K2ZnCdO3 (P21)

This crystal was built from K2Cd2O3 (P21/c) by replacing 50% of the Cd by Zn in an ordered pattern.

Method
The geometry is from PBEsol (VASP, 520 eV cutoff) under symmetry constraints. Single-point runs followed with the hybrid HSE06 (VASP). Values from the machine-learned potential MACE-MPA-0 follow a separate relaxation.

Computing times, on virtual CPUs of a shared server
Method | k-points | One run
PBEsol (VASP) | 5×4×4 | not given
r2SCAN (Quantum ESPRESSO) | 5×4×4 | 6 min on 16 CPUs
HSE06 (VASP) | 3×2×3 | not given
MACE-MPA-0 | n/a | under 1 s on 1 CPU
One run is the wall time to compute the 14-atom cell from scratch, at fixed geometry with those k-points, plus any analysis of its bands, orbitals and charges, which differs between methods.

Structure
data_K2ZnCdO3
_symmetry_space_group_name_H-M 'P21'
_symmetry_Int_Tables_number 4
_cell_length_a 6.183
_cell_length_b 6.414
_cell_length_c 6.458
_cell_angle_alpha 90
_cell_angle_beta 116.36
_cell_angle_gamma 90
loop_
_atom_site_label
_atom_site_fract_x
_atom_site_fract_y
_atom_site_fract_z
O1 0.0062 0.0299 0.7703
O2 0.4378 0.3686 0.0202
O3 0.3704 0.1155 0.5382
K1 0.843 0.1402 0.3278
K2 0.2214 0.8561 0.1793
Cd1 0.3302 0.3744 0.3043
Zn1 0.327 0.1153 0.8275

K has 5 O at 2.62 to 2.93 Å; Zn has 4 O at 1.93 to 2.08 Å; Cd has 4 O at 2.16 to 2.28 Å.

Properties
Property | Method and value
Band gap (eV) | PBEsol gives 0.98, HSE06 gives 2.48
Formation energy (eV/atom) | PBEsol gives −1.298, MACE-MPA-0 gives −1.365
Volume per atom (Å³) | PBEsol gives 16.39, MACE-MPA-0 gives 17.45
Bulk modulus (GPa) | MACE-MPA-0 gives 54
Harmonic-mean electron mass (m_e) | PBEsol gives 0.213
Harmonic-mean hole mass (m_e) | PBEsol gives 0.71

In PBEsol the gap is direct; the valence edge is mainly O p; the conduction edge is mainly Cd s, O s and Zn s.

Stability
At 0 K, MACE-MPA-0 finds no imaginary vibration at the zone centre.